YCoWO6 (P-31c)

The starting structure is that of YCrTeO6 (P-31c), with Cr replaced by Co, and Te replaced by W.

Method
VASP relaxed the atoms and the lattice in PBE+U, with PBE PAW potentials (O, Co, Y_sv, W_sv), a 520 eV cutoff, Gaussian smearing of 0.05 eV, U = 3.32 eV on Co d, U = 6.2 eV on W d and 5×5×2 k-points along the computed cell's own vectors. r2SCAN was run once at that geometry, with no U, from the same starting spins. The spins are collinear and spin–orbit coupling is left out, so no moment has an orbital part. An atom's moment is the part within a sphere round it, so the atoms' moments needn't add up to the cell's.

Computing times, on virtual CPUs of a shared Intel Xeon server
Method | k-points | Work | Runs | Total CPU time
PBE+U (VASP) | 5×5×2 | 1 cell of 18 atoms, relaxed | 20 | 5.1 h
r2SCAN (VASP) | 5×5×2 | 1 cell of 18 atoms, fixed geometry | 1 | 14 min
A total includes any relaxation, mostly from another method's geometry, and further runs for band edges, spin states, other properties or references, whose cells and meshes can differ.

The PBE+U formation energy is against the pure elements, each relaxed by the same method but with no U on Co or W. It includes the fitted corrections of Wang et al. (2021) that the Materials Project uses: −0.687 eV for each O, −1.638 eV for each Co and −4.438 eV for each W. In a test on known compounds, such values lay typically 0.05 eV per atom from measured enthalpies, and over 0.18 in one case of ten. It doesn't show whether the crystal is stable against other compounds.

Structure
The crystal is trigonal, P-31c (No. 163), with a = 5.043 Å, c = 9.914 Å. These and the sites are of the conventional cell, and the computed one has 18 atoms.

Element | Site | Position | Spin moment in PBE+U (μB) | Spin moment in r2SCAN (μB)
O | 12i | 0.0019, 0.3628, 0.3589 | 0.00 | 0.00
Co | 2c | 1/3, 2/3, 1/4 | 0.00 | 0.00
Y | 2b | 0, 0, 0 | 0.00 | 0.00
W | 2d | 2/3, 1/3, 1/4 | 0.00 | 0.00

Results
Property | Method and value
Net spin moment of the 18-atom cell | PBE+U gives 0.00 μB, r2SCAN gives 0.00 μB
Formation energy | PBE+U gives −2.503 eV/atom
Volume | PBE+U gives 12.13 Å³ per atom

In PBE+U the state given has no atom with a moment of 0.1 μB or more, and a gap at the computed k-points. Its spins started with sizes of 0.6 μB on Co and 0.6 μB on W. The crystal was first relaxed from a start with parallel spins, and one other pattern of signs was then tried at that geometry. That ended with much the same moments as the first. An order that wasn't tried may lie lower. The same was done from high starting moments on Co, which ended 31 meV per atom higher, with up to 3.1 μB on Co. The relaxation kept the symmetry of the atoms and their starting spins. Any distortions of under 0.02 Å were then averaged out.